Relaxed structures: NaIn

The crystal structure of NaIn was changed from C2/m to Fd-3m, CuPt type or CsCl type. The composition was held, and the atoms and the lattice relaxed within each structure's symmetry.

NaIn (C2/m), unstable to distortion according to a learned potential, relaxed in PBE (GPAW):
{"group": "C2/m", "cell": {"a": 11.916, "b": 10.87, "c": 3.436, "beta": 95.18}, "sites": [["In", "4h", 0, 0.2465, 0.5], ["In", "4i", 0.1148, 0, 0.2634], ["Na", "4e", 0.25, 0.25, 0], ["Na", "4i", 0.1295, 0.5, 0.2469]]}

NaIn (Fd-3m), relaxed in PBE (GPAW):
{"group": "Fd-3m", "origin": 2, "cell": {"a": 7.433}, "sites": [["In", "8a", 0.125, 0.125, 0.125], ["Na", "8b", 0.125, 0.125, 0.625]]}

NaIn (R-3m), unstable to distortion according to a learned potential, relaxed in PBE (GPAW):
{"group": "R-3m", "cell": {"a": 3.437, "c": 16.343}, "sites": [["In", "3b", 0, 0, 0.5], ["Na", "3a", 0, 0, 0]]}

NaIn (Pm-3m), unstable to distortion according to a learned potential, relaxed in PBE (GPAW):
{"group": "Pm-3m", "cell": {"a": 3.781}, "sites": [["In", "1b", 0.5, 0.5, 0.5], ["Na", "1a", 0, 0, 0]]}
